Relaxed structures: Pb2HfTiO6

In Pb2HfTiO6, every Ti atom was replaced by Zr or Nb. Each began in the structure of Pb2HfTiO6, and the atoms and the lattice relaxed within its symmetry.

Pb2HfNbO6 (P4/mmm), unstable to distortion according to a learned potential, relaxed in PBE (VASP):
{"group": "P4/mmm", "cell": {"a": 4.116, "c": 8.251}, "sites": [["Hf", "1c", 0.5, 0.5, 0], ["Nb", "1d", 0.5, 0.5, 0.5], ["O", "2e", 0, 0.5, 0.5], ["O", "2f", 0, 0.5, 0], ["O", "2h", 0.5, 0.5, 0.2541], ["Pb", "2g", 0, 0, 0.2484]]}
